Relaxed structures: FeS2

A uniaxial stress strained FeS2 along [010]. Positive strain is tensile. The atoms and the rest of the lattice relaxed, so that the only stress is the imposed one.

FeS2 (Pnnm), relaxed in TPSS (VASP):
{"group": "Pnnm", "cell": {"a": 4.447, "b": 5.417, "c": 3.385}, "sites": [["Fe", "2a", 0, 0, 0], ["S", "4g", 0.2032, 0.3765, 0]]}

FeS2 (Pnnm), -1.2% uniaxial strain along [010], relaxed in r2SCAN (VASP):
{"group": "Pnnm", "cell": {"a": 4.432, "b": 5.336, "c": 3.384}, "sites": [["Fe", "2a", 0, 0, 0], ["S", "4g", 0.2006, 0.3786, 0]]}

FeS2 (Pnnm), -1.2% uniaxial strain along [010], relaxed in PBEsol (Quantum ESPRESSO):
{"group": "Pnnm", "cell": {"a": 4.373, "b": 5.269, "c": 3.349}, "sites": [["Fe", "2a", 0, 0, 0], ["S", "4g", 0.2075, 0.375, 0]]}

FeS2 (Pnnm), -1.2% uniaxial strain along [010], relaxed in TPSS (VASP):
{"group": "Pnnm", "cell": {"a": 4.452, "b": 5.352, "c": 3.389}, "sites": [["Fe", "2a", 0, 0, 0], ["S", "4g", 0.2037, 0.3768, 0]]}

FeS2 (Pnnm), +1.2% uniaxial strain along [010], relaxed in r2SCAN (VASP):
{"group": "Pnnm", "cell": {"a": 4.424, "b": 5.466, "c": 3.376}, "sites": [["Fe", "2a", 0, 0, 0], ["S", "4g", 0.1995, 0.3784, 0]]}

FeS2 (Pnnm), +1.2% uniaxial strain along [010], relaxed in PBEsol (Quantum ESPRESSO):
{"group": "Pnnm", "cell": {"a": 4.363, "b": 5.397, "c": 3.339}, "sites": [["Fe", "2a", 0, 0, 0], ["S", "4g", 0.2066, 0.3741, 0]]}

FeS2 (Pnnm), +1.2% uniaxial strain along [010], relaxed in TPSS (VASP):
{"group": "Pnnm", "cell": {"a": 4.443, "b": 5.482, "c": 3.38}, "sites": [["Fe", "2a", 0, 0, 0], ["S", "4g", 0.2027, 0.3762, 0]]}

FeS2 (Pnnm), +2.4% uniaxial strain along [010], relaxed in r2SCAN (VASP):
{"group": "Pnnm", "cell": {"a": 4.421, "b": 5.531, "c": 3.373}, "sites": [["Fe", "2a", 0, 0, 0], ["S", "4g", 0.1991, 0.3785, 0]]}

FeS2 (Pnnm), +2.4% uniaxial strain along [010], relaxed in PBEsol (Quantum ESPRESSO):
{"group": "Pnnm", "cell": {"a": 4.358, "b": 5.461, "c": 3.335}, "sites": [["Fe", "2a", 0, 0, 0], ["S", "4g", 0.2063, 0.3739, 0]]}

FeS2 (Pnnm), +2.4% uniaxial strain along [010], relaxed in TPSS (VASP):
{"group": "Pnnm", "cell": {"a": 4.439, "b": 5.547, "c": 3.377}, "sites": [["Fe", "2a", 0, 0, 0], ["S", "4g", 0.2023, 0.3761, 0]]}

FeS2 (Pnnm), +2.4% uniaxial strain along [010], other dimensions held, relaxed in r2SCAN (VASP):
{"group": "Pnnm", "cell": {"a": 4.428, "b": 5.531, "c": 3.38}, "sites": [["Fe", "2a", 0, 0, 0], ["S", "4g", 0.1992, 0.3786, 0]]}

FeS2 (Pnnm), +2.4% uniaxial strain along [010], other dimensions held, relaxed in PBEsol (Quantum ESPRESSO):
{"group": "Pnnm", "cell": {"a": 4.367, "b": 5.461, "c": 3.344}, "sites": [["Fe", "2a", 0, 0, 0], ["S", "4g", 0.2066, 0.3739, 0]]}

FeS2 (Pnnm), +2.4% uniaxial strain along [010], other dimensions held, relaxed in TPSS (VASP):
{"group": "Pnnm", "cell": {"a": 4.447, "b": 5.547, "c": 3.385}, "sites": [["Fe", "2a", 0, 0, 0], ["S", "4g", 0.2025, 0.3762, 0]]}
